Relaxed structures: MgSc2Pt2

In MgSc2Pt2, every Sc atom was replaced by Ca, Ti or Hf. Each began in the structure of MgSc2Pt2, and the atoms and the lattice relaxed within its symmetry.

MgSc2Pt2 (Immm), relaxed in PBEsol (our DFT code):
{"group": "Immm", "cell": {"a": 4.342, "b": 5.607, "c": 7.583}, "sites": [["Mg", "2b", 0, 0.5, 0.5], ["Pt", "4g", 0, 0.2663, 0], ["Sc", "4i", 0, 0, 0.3003]]}

MgSc2Pt2 (Immm), relaxed in AM05 (VASP):
{"group": "Immm", "cell": {"a": 4.345, "b": 5.602, "c": 7.589}, "sites": [["Mg", "2b", 0, 0.5, 0.5], ["Pt", "4g", 0, 0.2667, 0], ["Sc", "4i", 0, 0, 0.3]]}

MgSc2Pt2 (Immm), relaxed in revTPSS (VASP):
{"group": "Immm", "cell": {"a": 4.335, "b": 5.625, "c": 7.652}, "sites": [["Mg", "2b", 0, 0.5, 0.5], ["Pt", "4g", 0, 0.2668, 0], ["Sc", "4i", 0, 0, 0.3003]]}

MgCa2Pt2 (Immm), relaxed in AM05 (VASP):
{"group": "Immm", "cell": {"a": 4.294, "b": 5.787, "c": 8.702}, "sites": [["Ca", "4i", 0, 0, 0.2994], ["Mg", "2b", 0, 0.5, 0.5], ["Pt", "4g", 0, 0.2687, 0]]}

MgCa2Pt2 (Immm), relaxed in revTPSS (VASP):
{"group": "Immm", "cell": {"a": 4.3, "b": 5.803, "c": 8.745}, "sites": [["Ca", "4i", 0, 0, 0.2996], ["Mg", "2b", 0, 0.5, 0.5], ["Pt", "4g", 0, 0.268, 0]]}

MgTi2Pt2 (Immm), spin-polarized, unstable to distortion according to a learned potential, relaxed in PBEsol (our DFT code):
{"group": "Immm", "cell": {"a": 4.363, "b": 5.459, "c": 6.95}, "sites": [["Mg", "2b", 0, 0.5, 0.5], ["Pt", "4g", 0, 0.2652, 0], ["Ti", "4i", 0, 0, 0.3112]]}

MgTi2Pt2 (Immm), spin-polarized, unstable to distortion according to a learned potential, relaxed in AM05 (VASP):
{"group": "Immm", "cell": {"a": 4.361, "b": 5.446, "c": 6.945}, "sites": [["Mg", "2b", 0, 0.5, 0.5], ["Pt", "4g", 0, 0.2656, 0], ["Ti", "4i", 0, 0, 0.3105]]}

MgTi2Pt2 (Immm), spin-polarized, unstable to distortion according to a learned potential, relaxed in revTPSS (VASP):
{"group": "Immm", "cell": {"a": 4.359, "b": 5.466, "c": 6.986}, "sites": [["Mg", "2b", 0, 0.5, 0.5], ["Pt", "4g", 0, 0.2653, 0], ["Ti", "4i", 0, 0, 0.3112]]}

MgHf2Pt2 (Immm), relaxed in PBEsol (our DFT code) (doubtful: two programs disagree under PBEsol):
{"group": "Immm", "cell": {"a": 4.344, "b": 5.511, "c": 7.664}, "sites": [["Hf", "4i", 0, 0, 0.3019], ["Mg", "2b", 0, 0.5, 0.5], ["Pt", "4g", 0, 0.2645, 0]]}

MgHf2Pt2 (Immm), relaxed in AM05 (VASP):
{"group": "Immm", "cell": {"a": 4.341, "b": 5.5, "c": 7.629}, "sites": [["Hf", "4i", 0, 0, 0.3019], ["Mg", "2b", 0, 0.5, 0.5], ["Pt", "4g", 0, 0.2648, 0]]}

MgHf2Pt2 (Immm), relaxed in revTPSS (VASP):
{"group": "Immm", "cell": {"a": 4.341, "b": 5.512, "c": 7.666}, "sites": [["Hf", "4i", 0, 0, 0.3017], ["Mg", "2b", 0, 0.5, 0.5], ["Pt", "4g", 0, 0.2647, 0]]}

MgTi2Pt2 (Immm), held on the lattice of MgSc2Pt2, spin-polarized, relaxed in r2SCAN (our DFT code):
{"group": "Immm", "cell": {"a": 4.342, "b": 5.653, "c": 7.667}, "sites": [["Mg", "2b", 0, 0.5, 0.5], ["Pt", "4g", 0, 0.2647, 0], ["Ti", "4i", 0, 0, 0.3141]]}

MgTi2Pt2 (Immm), held on the lattice of MgSc2Pt2, spin-polarized, relaxed in PBEsol (our DFT code):
{"group": "Immm", "cell": {"a": 4.342, "b": 5.607, "c": 7.583}, "sites": [["Mg", "2b", 0, 0.5, 0.5], ["Pt", "4g", 0, 0.266, 0], ["Ti", "4i", 0, 0, 0.3054]]}

MgTi2Pt2 (Immm), held on the lattice of MgSc2Pt2, spin-polarized, relaxed in AM05 (VASP):
{"group": "Immm", "cell": {"a": 4.345, "b": 5.602, "c": 7.589}, "sites": [["Mg", "2b", 0, 0.5, 0.5], ["Pt", "4g", 0, 0.2665, 0], ["Ti", "4i", 0, 0, 0.3039]]}

MgTi2Pt2 (Immm), held on the lattice of MgSc2Pt2, spin-polarized, relaxed in revTPSS (VASP):
{"group": "Immm", "cell": {"a": 4.334, "b": 5.625, "c": 7.653}, "sites": [["Mg", "2b", 0, 0.5, 0.5], ["Pt", "4g", 0, 0.266, 0], ["Ti", "4i", 0, 0, 0.3073]]}
